Lu4Sc2IrO12 (P1)

Lu4Sc2IrO12 was derived from Sc6IrO12 (R-3) by replacing 66.7% of the Sc by Lu in an ordered pattern.

HSE06: hybrid DFT (our DFT code), gave the structure
r2SCAN: meta-GGA DFT (our DFT code), relaxed for itself

Computing times, on virtual CPUs of a shared AMD EPYC server
Method | k-points | One run
HSE06 (our DFT code) | 2×2×2 | 84 s on 2 CPUs
r2SCAN (our DFT code) | 4×4×4 | 3.5 min on 2 CPUs
r2SCAN+D3(BJ) (our DFT code) | 4×4×4 | 2.5 min on 2 CPUs
mBEEF (VASP) | 4×4×4 | not given
HISS (our DFT code) | 3×3×3 | 4.2 min on 4 CPUs
One run is the wall time to compute the 19-atom cell from scratch, at fixed geometry with those k-points, plus any analysis of its bands, orbitals and charges, which differs between methods. Semilocal runs correct the energies, forces and stresses of HSE06 (our DFT code) and HISS (our DFT code) for a coarse k-mesh, and a single run's time leaves them out.

Spin-orbit coupling is left out of the properties listed below, though the crystal holds Ir. The HSE06 k-mesh is coarse, which can put its gap about 0.1 eV off. The spins were started parallel, and another order may lie lower.

The crystal is triclinic (P1). Its primitive cell in fractional coordinates:
a, b, c = 6.309, 6.2, 6.241 Å; α, β, γ = 98.67°, 98.66°, 99.19°
O 0.0865 0.2998 0.9697
O 0.9176 0.6951 0.0268
O 0.2944 0.9636 0.09
O 0.7051 0.0373 0.9109
O 0.9525 0.0702 0.3009
O 0.0498 0.9261 0.702
O 0.5693 0.8193 0.4199
O 0.4298 0.1724 0.604
O 0.8158 0.4123 0.5818
O 0.1797 0.5947 0.4344
O 0.4184 0.5808 0.8166
O 0.5969 0.4292 0.1638
Lu 0.3182 0.6109 0.1419
Lu 0.6078 0.1455 0.3198
Lu 0.1382 0.3109 0.6146
Lu 0.8609 0.6894 0.3875
Sc 0.6662 0.3948 0.8477
Sc 0.3955 0.8504 0.6714
Ir 0.9973 0.9973 0.9963

Property | Method and value
Band gap (eV) | HSE06 gives 2.03, r2SCAN gives 0.80
Formation energy (eV/atom) | HSE06 gives −3.046, r2SCAN gives −3.223
Spin moment per atom (μB) | HSE06 gives 0.16, r2SCAN gives 0.16
Volume per atom (Å³) | HSE06 gives 12.34, r2SCAN gives 12.27

The hybrid HISS in our DFT code disagrees on the band gap, giving 2.84 eV. PBEsol in our DFT code disagrees on the band gap, giving 0.27 eV.

At 0 K, PBEsol in our DFT code finds no imaginary vibration at the zone centre. Its HSE06 energy of mixing from Sc6IrO12 and Lu6IrO12 in the R-3 structure is +6 meV/atom.